Relaxed structures from a DFT study of interstitial Cl in LiNbO3 (R3c)

They can include metastable forms and reference structures, such as a clean host or a free molecule. Learned potentials proposed many of the starting structures, and made any amorphous part.

A periodic cell (ClLi16Nb16O48, charge -1), relaxed in r2SCAN:
81
Lattice="-5.1376 -8.8986 0 -10.2753 0 0 -5.1376 -2.9662 -9.2559" pbc="T T T"
Li -12.823 -7.434 -9.246
Nb -18.034 -10.413 -8.579
Nb -15.458 -5.866 -8.599
Nb -10.249 -5.934 -8.582
Nb -12.833 -10.351 -8.538
O -14.652 -10.681 -7.891
O -9.426 -10.52 -7.692
Li -15.424 -8.909 -7.667
O -17.307 -8.848 -7.706
O -12.207 -8.729 -7.736
O -9.3 -7.314 -7.686
O -11.942 -6.089 -7.704
O -6.829 -6.103 -7.678
O -14.766 -4.35 -7.714
O -9.594 -4.428 -7.671
O -14.481 -7.225 -7.612
O -11.911 -2.833 -7.626
O -6.799 -2.818 -7.6
Li -12.841 -4.439 -7.165
Li -10.349 -8.866 -6.975
Li -7.742 -4.441 -6.895
Nb -7.702 -7.469 -6.274
Nb -5.126 -2.964 -6.271
Nb -12.894 -7.249 -6.228
Nb -10.27 -2.928 -6.248
Cl -13.676 -9.493 -5.746
O -13.437 -5.456 -5.691
O -10.938 -10.321 -5.372
O -8.734 -8.786 -5.375
O -11.218 -7.578 -5.374
O -8.386 -5.928 -5.364
O -6.108 -4.328 -5.361
O -8.598 -3.271 -5.354
O -16.149 -10.419 -5.259
O -16.377 -7.655 -5.313
O -11.182 -4.311 -5.324
O -13.781 -2.996 -5.304
Li -15.291 -5.934 -4.838
Li -10.272 -5.93 -4.651
Li -7.69 -10.326 -4.591
O -13.965 -7.376 -4.492
Li -7.401 -1.825 -4.394
Nb -10.283 -8.895 -3.963
Nb -12.832 -4.434 -4.039
Nb -15.327 -8.857 -3.933
Nb -7.715 -4.557 -3.933
O -11.957 -9.147 -3.076
O -6.836 -9.108 -3.079
O -9.614 -7.362 -3.056
O -6.725 -5.904 -3.054
O -11.876 -5.807 -3.114
O -4.248 -4.779 -3.102
O -9.39 -4.648 -3.05
O -12.199 -2.932 -3.064
O -7.001 -3.011 -3.018
O -9.265 -1.408 -3.024
O -4.183 -1.361 -3.046
Li -12.96 -7.432 -2.749
O -14.946 -7.723 -2.418
Li -10.31 -2.975 -2.405
Li -7.692 -7.474 -2.305
Li -5.115 -3.01 -2.302
Nb -2.583 -1.455 -1.681
Nb -10.343 -5.94 -1.638
Nb -5.129 -5.909 -1.63
Nb -7.711 -1.538 -1.611
O -8.371 -8.838 -0.772
O -5.846 -4.374 -0.756
O -3.565 -2.854 -0.769
O -11.163 -1.655 -0.78
O -6.019 -1.662 -0.751
O -13.488 -8.93 -0.656
O -11.308 -7.293 -0.736
O -6.295 -7.176 -0.653
O -13.774 -6.077 -0.681
O -8.73 -6.072 -0.676
O -11.002 -4.395 -0.726
O -8.692 -2.89 -0.707
Li -15.438 -8.781 -0.553
Li -10.251 -8.893 -0.043
Li -2.591 -4.442 -0.017

A periodic cell (ClLi16Nb16O48, charge +1), relaxed in r2SCAN:
81
Lattice="-5.1376 -8.8986 0 -10.2753 0 0 -5.1376 -2.9662 -9.2559" pbc="T T T"
Li -17.911 -7.515 -9.255
Nb -12.83 -10.457 -8.596
Nb -15.413 -5.962 -8.599
Nb -10.125 -5.938 -8.645
Nb -17.959 -10.425 -8.504
O -14.577 -10.61 -7.83
O -11.921 -6.03 -7.765
O -9.359 -10.619 -7.683
O -17.267 -8.866 -7.686
O -12.145 -8.881 -7.726
O -14.401 -7.346 -7.721
O -9.286 -7.322 -7.659
O -6.791 -6.162 -7.694
O -14.692 -4.448 -7.707
O -9.582 -4.417 -7.727
O -6.702 -2.896 -7.672
O -11.8 -2.879 -7.624
Li -15.419 -8.854 -6.993
Li -7.687 -4.53 -6.975
Li -10.226 -8.981 -6.924
Li -12.804 -4.388 -6.947
Nb -12.699 -7.283 -6.571
Nb -5.119 -3.068 -6.263
Nb -10.253 -2.909 -6.255
Nb -7.679 -7.473 -6.224
O -8.497 -3.513 -5.511
Cl -13.4 -10.393 -5.395
O -10.723 -10.385 -5.376
O -11.221 -7.677 -5.388
O -16.263 -7.627 -5.359
O -13.451 -6.002 -5.351
O -11.189 -4.31 -5.358
O -13.678 -3.276 -5.401
O -16.177 -10.328 -5.333
O -8.666 -8.818 -5.343
O -13.806 -8.682 -5.346
O -8.366 -5.999 -5.304
O -6.056 -4.413 -5.331
Li -10.225 -5.972 -4.651
Li -12.901 -1.558 -4.706
Li -15.358 -6.002 -4.646
Li -12.83 -7.479 -4.007
Nb -10.28 -8.981 -3.935
Nb -15.485 -8.933 -3.872
Nb -12.805 -4.458 -3.949
Nb -7.66 -4.519 -3.914
O -14.617 -7.409 -3.064
O -9.591 -7.41 -3.084
O -11.876 -5.929 -3.096
O -6.656 -5.897 -3.052
O -9.358 -4.677 -3.063
O -12.13 -2.935 -3.054
O -11.974 -8.996 -3.038
O -6.871 -9.048 -3.011
O -4.19 -4.679 -3.049
O -7.023 -2.982 -3.017
O -4.149 -1.424 -3.027
O -9.423 -1.326 -2.875
Li -5.147 -3.032 -2.362
Li -7.738 -7.407 -2.339
Li -10.25 -3.041 -2.296
Li -12.837 -7.474 -1.911
Nb -10.265 -6 -1.657
Nb -7.685 -1.525 -1.66
Nb -5.111 -5.979 -1.62
Nb -2.548 -1.51 -1.645
O -8.578 -6.185 -0.791
O -5.793 -4.45 -0.751
O -10.928 -4.435 -0.779
O -8.677 -2.874 -0.753
O -3.511 -2.932 -0.753
O -5.998 -1.71 -0.793
O -13.455 -8.887 -0.685
O -8.381 -8.906 -0.733
O -6.106 -7.353 -0.743
O -11.261 -7.321 -0.725
O -13.718 -6.174 -0.703
O -11.177 -1.7 -0.724
Li -7.703 -4.509 -0.265
Li -10.208 -0.039 -0.022
Li -5.138 -0.03 -0.009

A periodic cell (ClLi16Nb16O48, charge +3), relaxed in r2SCAN:
81
Lattice="-5.1376 -8.8986 0 -10.2753 0 0 -5.1376 -2.9662 -9.2559" pbc="T T T"
Nb -10.109 -5.952 -8.696
Nb -12.841 -10.429 -8.581
Nb -15.442 -6.078 -8.637
Nb -18.02 -10.42 -8.503
O -11.915 -6.005 -7.797
O -14.493 -10.612 -7.662
O -17.287 -8.886 -7.676
O -12.121 -8.856 -7.719
O -14.402 -7.357 -7.678
O -9.251 -7.303 -7.678
O -14.675 -4.48 -7.678
O -9.58 -4.425 -7.738
O -11.852 -2.891 -7.674
O -6.699 -2.886 -7.679
O -9.404 -10.582 -7.599
O -6.775 -6.162 -7.649
Li -15.427 -8.955 -6.989
Li -10.214 -8.908 -6.985
Li -12.791 -4.415 -7
Li -7.73 -4.527 -6.921
Nb -12.643 -7.221 -6.586
Nb -5.07 -3.224 -6.423
Nb -10.32 -3.054 -6.293
Nb -7.668 -7.488 -6.227
O -11.134 -10.236 -5.393
O -8.746 -8.851 -5.382
O -16.227 -7.708 -5.386
O -11.186 -7.588 -5.365
O -13.506 -6.041 -5.352
O -11.348 -4.395 -5.409
O -6.151 -4.325 -5.358
O -8.703 -3.456 -5.387
O -15.972 -10.366 -5.348
Cl -12.758 -10.287 -5.317
O -13.533 -8.847 -5.323
O -8.342 -6.005 -5.312
O -13.781 -3.196 -5.346
Li -10.237 -5.908 -4.676
Li -12.872 -1.552 -4.684
Li -15.395 -6.01 -4.647
Li -12.795 -7.431 -3.984
Nb -15.473 -8.969 -3.878
Nb -10.195 -8.856 -3.871
Nb -12.833 -4.469 -3.925
Nb -7.71 -4.515 -3.887
O -14.606 -7.442 -3.087
O -11.893 -5.917 -3.056
O -6.677 -5.898 -3.066
O -4.238 -4.697 -3.076
O -12.145 -2.947 -3.058
O -4.147 -1.397 -3.07
O -6.849 -9.09 -3.023
O -11.906 -8.965 -3.01
O -9.518 -7.355 -3.012
O -9.401 -4.681 -3.032
O -7.023 -2.993 -3.014
O -9.324 -1.376 -2.99
Li -10.247 -3.014 -2.378
Li -5.14 -3.02 -2.427
Li -7.667 -7.41 -2.276
Li -12.843 -7.469 -1.904
Nb -7.682 -1.519 -1.651
Nb -10.277 -5.997 -1.62
Nb -5.127 -5.982 -1.646
Nb -2.548 -1.501 -1.623
O -6.139 -7.349 -0.775
O -3.507 -2.949 -0.784
O -5.99 -1.708 -0.806
O -13.491 -8.888 -0.69
O -8.395 -8.898 -0.724
O -11.266 -7.309 -0.695
O -13.744 -6.194 -0.702
O -8.612 -6.157 -0.726
O -5.788 -4.457 -0.748
O -10.976 -4.42 -0.742
O -8.69 -2.856 -0.736
O -11.182 -1.696 -0.71
Li -7.679 -4.484 -0.28
Li -15.406 -8.935 -0.14
Li -12.836 -4.569 -0.004
Li -5.168 -0.032 -0.034

A periodic cell (ClLi16Nb16O48, charge +4, atomic moments summing to 0.9 μB), relaxed in r2SCAN:
81
Lattice="-5.1376 -8.8986 0 -10.2753 0 0 -5.1376 -2.9662 -9.2559" pbc="T T T"
Nb -10.105 -5.941 -8.696
Nb -12.831 -10.431 -8.591
Nb -15.447 -6.099 -8.642
Nb -18.039 -10.415 -8.493
O -11.912 -6.006 -7.782
O -17.3 -8.877 -7.675
O -12.109 -8.863 -7.727
O -14.406 -7.372 -7.665
O -9.251 -7.296 -7.679
O -14.655 -4.502 -7.691
O -9.582 -4.418 -7.737
O -11.841 -2.876 -7.679
O -6.694 -2.886 -7.675
O -14.465 -10.596 -7.639
O -9.407 -10.58 -7.564
O -6.773 -6.16 -7.644
Li -15.446 -8.969 -7.019
Li -10.212 -8.893 -7.02
Li -12.769 -4.413 -6.993
Li -7.73 -4.507 -6.939
Nb -12.636 -7.238 -6.604
Nb -5.073 -3.27 -6.446
Nb -10.326 -3.019 -6.309
Nb -7.673 -7.473 -6.24
O -11.271 -10.273 -5.385
O -8.762 -8.844 -5.397
O -16.238 -7.708 -5.385
O -11.195 -7.614 -5.36
O -13.487 -6.065 -5.352
O -11.325 -4.369 -5.412
O -6.137 -4.358 -5.362
O -8.649 -3.405 -5.417
O -13.785 -3.213 -5.355
O -15.99 -10.357 -5.346
O -13.527 -8.967 -5.342
O -8.356 -5.977 -5.326
Cl -12.743 -10.264 -4.886
Li -15.368 -6.019 -4.653
Li -10.255 -5.89 -4.693
Li -12.903 -1.571 -4.699
Li -12.778 -7.379 -3.986
Nb -15.515 -8.947 -3.877
Nb -10.147 -8.82 -3.879
Nb -12.832 -4.459 -3.933
Nb -7.705 -4.543 -3.896
O -14.603 -7.449 -3.101
O -11.874 -5.907 -3.069
O -6.676 -5.899 -3.061
O -4.231 -4.705 -3.077
O -7.029 -2.956 -3.08
O -12.149 -2.937 -3.066
O -4.147 -1.391 -3.085
O -6.864 -9.07 -3.008
O -11.89 -8.949 -3.009
O -9.484 -7.347 -3.007
O -9.389 -4.675 -3.039
O -9.305 -1.371 -3.027
Li -5.138 -3.014 -2.453
Li -10.248 -3.01 -2.413
Li -7.658 -7.401 -2.242
Li -12.853 -7.478 -1.904
Nb -10.287 -5.994 -1.615
Nb -5.122 -5.971 -1.644
Nb -7.695 -1.527 -1.618
Nb -2.547 -1.51 -1.617
O -6.136 -7.346 -0.783
O -5.79 -4.451 -0.753
O -3.508 -2.952 -0.784
O -5.993 -1.711 -0.811
O -13.504 -8.895 -0.683
O -8.395 -8.906 -0.717
O -11.273 -7.308 -0.699
O -13.745 -6.204 -0.698
O -8.62 -6.162 -0.724
O -10.985 -4.423 -0.741
O -8.682 -2.881 -0.741
O -11.175 -1.705 -0.714
Li -7.674 -4.51 -0.293
Li -15.422 -8.938 -0.175
Li -5.169 -0.027 -0.055
Li -12.847 -4.575 -0.019

A periodic cell (ClLi38Nb38O114, charge -1), relaxed in r2SCAN:
191
Lattice="7.7065 10.3818 4.6279 12.8441 -1.4831 -4.6279 -5.1376 11.8649 -4.6279" pbc="T T T"
O 8.378 8.943 -7.681
O 6.117 10.496 -7.677
O 8.568 11.668 -7.691
Li 5.127 8.896 -6.931
Li 10.267 8.9 -6.947
Li 7.746 13.352 -6.902
Nb 10.255 5.941 -6.242
Nb 2.576 10.375 -6.228
Nb 7.692 10.375 -6.244
Nb 10.365 14.884 -6.226
O 9.259 4.568 -5.369
O 11.91 5.779 -5.363
O 9.566 7.484 -5.377
O 1.574 9.015 -5.364
O 6.709 9.012 -5.365
O 11.849 9.038 -5.36
O -0.884 10.217 -5.356
O 4.257 10.2 -5.357
O 9.379 10.221 -5.372
O 7.022 11.914 -5.364
O 4.154 13.458 -5.364
O 9.263 13.472 -5.392
O 11.812 17.968 -5.381
O 12.105 3 -5.349
O 6.807 5.765 -5.333
O 4.457 7.466 -5.345
O 1.891 11.905 -5.348
O 12.149 11.94 -5.34
O 6.802 14.664 -5.341
O 9.588 16.408 -5.347
Li 12.79 16.226 -5.067
O 11.576 14.619 -4.774
Li 10.236 2.97 -4.615
Li 2.56 7.415 -4.62
Li 7.696 7.418 -4.618
Li 12.842 7.41 -4.617
Li 0.011 11.873 -4.609
Li 5.158 11.862 -4.613
Li 10.272 11.905 -4.609
Li 7.721 16.312 -4.641
Li 15.401 20.751 -4.621
Nb 10.269 0.011 -3.916
Nb 12.809 4.443 -3.927
Nb 7.701 4.454 -3.915
Nb -0.006 8.915 -3.92
Nb 5.138 8.888 -3.923
Nb 10.261 8.919 -3.939
Nb -2.606 13.347 -3.935
Nb 2.607 13.339 -3.907
Nb 7.765 13.345 -3.944
Nb 12.847 13.363 -3.885
Nb 10.268 17.793 -3.901
Nb 15.385 17.779 -3.921
O 1.452 16.351 -3.346
O 11.121 4.273 -3.067
O 3.251 5.964 -3.055
O 6.145 7.532 -3.061
O 1.009 7.56 -3.084
O -1.689 8.724 -3.05
O 8.577 8.73 -3.059
O 16.101 10.46 -3.051
O 3.57 11.94 -3.062
O 6.065 13.143 -3.056
O -1.991 14.901 -3.054
O 6.162 16.424 -3.054
O 16.389 16.416 -3.064
O 10.964 19.353 -3.053
O 8.594 -0.171 -3.042
O 5.824 1.536 -3.037
O 10.964 1.539 -3.034
O 3.56 3.093 -3.02
O 8.686 3.087 -3.034
O 13.731 3.105 -2.996
O 6.026 4.28 -3.018
O 8.402 5.987 -3.04
O 13.408 6.032 -3.045
O 11.22 7.552 -3.038
O 3.453 8.706 -3.048
O 13.738 8.726 -3.048
O 5.835 10.421 -3.045
O 10.953 10.404 -3.013
O 0.676 10.454 -3.039
O -1.582 12.007 -3.041
O 8.716 11.976 -3.037
O 13.852 11.952 -3.029
O 0.905 13.193 -3.05
O 16.299 13.175 -3.045
O 3.379 14.78 -2.979
O 8.419 14.881 -3.042
O 13.569 14.856 -2.969
O 11.234 16.487 -2.964
O 8.59 17.632 -3.032
O 13.73 17.622 -3.026
O 11.216 13.028 -2.904
O 3.58 17.702 -2.944
Li 0.071 14.947 -2.503
Li 10.326 14.782 -2.408
Li 7.708 1.478 -2.291
Li 10.268 5.926 -2.304
Li 0.017 5.963 -2.347
Li 5.142 5.972 -2.298
Li 2.565 10.373 -2.316
Li 7.708 10.39 -2.305
Li 12.844 10.391 -2.297
Li 5.214 14.807 -2.3
Li 15.428 14.826 -2.28
Li 7.72 19.284 -2.29
O -0.506 16.819 -2.189
Li 15.299 6.375 -2.067
Nb 2.583 16.31 -1.666
Nb 5.15 2.938 -1.614
Nb -0.052 2.971 -1.625
Nb 10.287 2.965 -1.604
Nb 2.586 7.4 -1.618
Nb 7.729 7.44 -1.618
Nb 12.781 7.447 -1.608
Nb 17.988 7.45 -1.625
Nb 10.278 11.847 -1.566
Nb -0.021 11.906 -1.611
Nb 5.153 11.866 -1.623
Nb 15.388 11.857 -1.601
Nb 7.711 16.315 -1.604
Nb 12.846 16.307 -1.609
Nb 5.139 20.753 -1.6
O 1.432 6.027 -0.923
O 6.836 2.734 -0.764
O 1.647 2.763 -0.762
O 6.747 6.051 -0.757
O 4.311 7.194 -0.839
O 1.904 17.848 -0.77
O 1.871 0.05 -0.73
O 4.141 1.604 -0.718
O 9.605 4.51 -0.717
O 11.855 6.047 -0.738
O 9.393 7.24 -0.725
O 14.452 7.301 -0.691
O 1.899 8.931 -0.716
O 7.004 8.942 -0.727
O 12.113 8.99 -0.726
O 17.295 8.962 -0.726
O 9.262 10.446 -0.728
O 4.142 10.502 -0.747
O 14.414 10.493 -0.713
O 19.543 10.487 -0.74
O 1.674 11.71 -0.747
O 6.821 11.673 -0.732
O 11.943 11.677 -0.671
O 17.084 11.682 -0.731
O 4.455 13.385 -0.725
O 9.565 13.378 -0.704
O 14.721 13.398 -0.713
O 6.721 14.944 -0.737
O 11.85 14.937 -0.732
O 1.485 15.024 -0.749
O 4.255 16.106 -0.749
O 9.381 16.134 -0.721
O 7.016 17.851 -0.729
O 4.155 19.403 -0.715
O 1.676 20.571 -0.742
O 4.477 4.459 -0.641
Li 2.51 4.401 -0.283
Li 7.741 4.429 -0.221
Li 5.12 8.865 -0.027
Li 10.258 8.895 0.033
Li 15.402 8.91 0.036
Li 7.69 13.342 0.01
Li 12.84 13.344 0.018
Li 2.548 13.382 0.006
Li 5.13 17.788 0
Nb 5.28 5.838 0.739
Nb 10.313 5.942 0.721
Nb 2.559 10.425 0.676
Nb 7.721 10.373 0.701
Nb 12.829 10.369 0.728
Nb 5.117 14.842 0.693
Nb 10.266 14.819 0.688
Cl 2.963 6.281 1.214
O 5.819 7.456 1.557
O 11.003 7.501 1.577
O 8.703 9.005 1.592
O 13.833 9.016 1.596
O 3.581 9.103 1.59
O 6.035 10.204 1.584
O 11.158 10.223 1.609
O 8.383 11.91 1.58
O 6.125 13.462 1.565
O 8.592 14.635 1.576
O 5.818 16.37 1.574
Li 5.126 11.872 2.313
Li 10.253 11.872 2.327
Li 7.724 7.429 2.351

A periodic cell (ClLi38Nb38O114, charge +1), relaxed in r2SCAN:
191
Lattice="7.7065 10.3818 4.6279 12.8441 -1.4831 -4.6279 -5.1376 11.8649 -4.6279" pbc="T T T"
Li 7.707 10.367 -9.235
O 8.388 8.963 -7.674
O 6.133 10.502 -7.666
O 8.612 11.685 -7.671
Li 10.251 8.993 -6.985
Li 5.146 8.898 -6.928
Li 7.714 13.336 -6.942
Nb 10.254 6.019 -6.264
Nb 2.589 10.38 -6.222
Nb 7.707 10.382 -6.23
Nb 10.262 14.827 -6.233
O 11.982 5.402 -5.483
O 9.303 4.645 -5.362
O 6.804 5.75 -5.363
O 4.461 7.479 -5.364
Cl 12.27 7.493 -5.385
O 6.714 9.019 -5.358
O -0.89 10.193 -5.386
O 4.265 10.214 -5.355
O 12.183 11.845 -5.351
O 1.899 11.934 -5.362
O 7.033 11.935 -5.365
O 4.191 13.466 -5.391
O 9.293 13.456 -5.356
O 11.962 14.615 -5.369
O 6.836 14.665 -5.364
O 11.849 17.92 -5.358
O 12.195 2.899 -5.271
O 9.498 7.513 -5.327
O 1.582 9.027 -5.338
O 11.854 9.174 -5.346
O 9.378 10.221 -5.349
O 9.604 16.363 -5.347
Li 0 11.845 -4.852
Li 10.289 2.99 -4.655
Li 2.583 7.415 -4.624
Li 7.647 7.403 -4.614
Li 5.193 11.844 -4.629
Li 10.287 11.859 -4.643
Li 7.718 16.331 -4.604
Li 12.832 16.316 -4.622
Li 12.821 10.36 -4.01
Nb -2.588 13.388 -3.957
Nb 2.742 13.387 -4.036
Nb 10.282 -0.005 -3.92
Nb 7.714 4.469 -3.931
Nb 12.914 4.466 -3.923
Nb -0.013 8.866 -3.945
Nb 5.153 8.903 -3.918
Nb 7.719 13.339 -3.918
Nb 12.848 13.361 -3.922
Nb 10.28 17.808 -3.917
Nb 15.406 17.804 -3.917
Nb 10.169 8.89 -3.85
O -1.767 8.713 -3.2
O 8.729 3.111 -3.069
O 6.043 4.277 -3.053
O 3.276 5.985 -3.056
O 3.47 8.708 -3.078
O 11.03 10.432 -3.058
O 16.089 10.444 -3.07
O 0.68 10.455 -3.081
O 13.765 11.899 -3.06
O -1.561 11.99 -3.093
O 6.035 13.184 -3.065
O 11.175 13.165 -3.052
O 16.279 13.159 -3.066
O 0.927 13.319 -3.133
O 3.286 14.899 -3.061
O 11.281 16.431 -3.056
O 8.604 -0.18 -3.042
O 5.844 1.549 -3.034
O 10.967 1.536 -3.049
O 3.582 3.088 -3.043
O 13.863 3.056 -3.049
O 11.199 4.295 -3.034
O 8.382 6.023 -3.046
O 13.532 5.975 -2.982
O 0.987 7.539 -3.028
O 6.132 7.531 -3.046
O 8.524 8.802 -2.999
O 13.697 8.847 -3.003
O 5.815 10.455 -3.041
O 3.548 11.993 -3.046
O 8.709 11.977 -3.044
O -1.863 14.884 -3.047
O 8.408 14.885 -3.043
O 13.547 14.869 -3.04
O 6.138 16.43 -3.04
O 16.4 16.438 -3.002
O 1.017 16.451 -3.046
O 3.467 17.615 -3.032
O 8.609 17.615 -3.043
O 13.739 17.616 -3.044
O 10.967 19.339 -3.029
O 11.113 7.605 -2.855
Li 7.729 1.503 -2.371
Li -0.023 5.896 -2.36
Li 5.154 5.923 -2.309
Li 10.245 5.937 -2.264
Li 15.419 5.929 -2.268
Li 2.601 10.344 -2.291
Li 7.671 10.424 -2.263
Li 5.159 14.842 -2.285
Li 10.292 14.829 -2.308
Li 15.425 14.822 -2.293
Li 0.004 14.959 -2.323
Li 7.707 19.27 -2.307
Li 12.849 10.382 -1.907
Nb 0.137 12.073 -1.943
Nb 10.348 3.034 -1.665
Nb -0.015 2.927 -1.611
Nb 5.163 2.976 -1.6
Nb 2.621 7.394 -1.625
Nb 7.683 7.402 -1.575
Nb 12.833 7.421 -1.619
Nb 17.984 7.422 -1.595
Nb 5.152 11.88 -1.597
Nb 10.282 11.86 -1.604
Nb 15.426 11.851 -1.62
Nb 2.569 16.318 -1.598
Nb 7.728 16.287 -1.613
Nb 12.83 16.316 -1.604
Nb 5.12 20.75 -1.599
O 1.711 2.758 -0.758
O 6.862 2.813 -0.767
O 2.123 8.982 -0.759
O 4.454 13.431 -0.755
O 14.76 13.412 -0.751
O 1.88 0.039 -0.717
O 4.17 1.601 -0.745
O 4.463 4.498 -0.714
O 9.606 4.509 -0.736
O 6.721 6.028 -0.719
O 1.637 6.059 -0.684
O 11.856 6.073 -0.709
O 4.304 7.211 -0.749
O 9.353 7.234 -0.7
O 14.506 7.243 -0.715
O 6.997 8.954 -0.718
O 12.193 8.967 -0.677
O 17.286 8.954 -0.723
O 9.291 10.49 -0.743
O 14.426 10.527 -0.686
O 19.558 10.451 -0.739
O 4.167 10.567 -0.686
O 1.588 11.674 -0.732
O 6.833 11.694 -0.738
O 11.947 11.678 -0.7
O 17.093 11.679 -0.743
O 9.602 13.396 -0.727
O 1.579 14.931 -0.744
O 6.722 14.949 -0.723
O 11.852 14.941 -0.74
O 4.249 16.138 -0.738
O 9.395 16.128 -0.726
O 1.882 17.843 -0.707
O 7.057 17.853 -0.744
O 4.123 19.382 -0.738
O 1.677 20.58 -0.714
Li 2.588 4.432 0.003
Li 7.714 4.469 0.017
Li 5.124 8.909 0.013
Li 10.29 8.892 0.006
Li 15.407 8.905 0.019
Li 2.591 13.333 0
Li 7.713 13.343 0.02
Li 12.87 13.339 0.008
Li 5.152 17.79 -0.019
Nb 5.134 5.944 0.717
Nb 10.283 5.934 0.724
Nb 2.541 10.352 0.718
Nb 7.705 10.366 0.708
Nb 5.127 14.831 0.706
Nb 10.284 14.813 0.713
Nb 12.844 10.374 0.776
O 3.469 5.754 1.601
O 5.821 7.479 1.597
O 10.964 7.475 1.586
O 3.536 9.022 1.618
O 8.702 9.007 1.581
O 13.839 9.008 1.62
O 6.025 10.197 1.587
O 11.16 10.217 1.617
O 8.407 11.899 1.565
O 6.136 13.468 1.592
O 8.61 14.64 1.593
O 5.779 16.377 1.551
Li 7.706 7.41 2.323
Li 5.127 11.854 2.301
Li 10.283 11.871 2.315
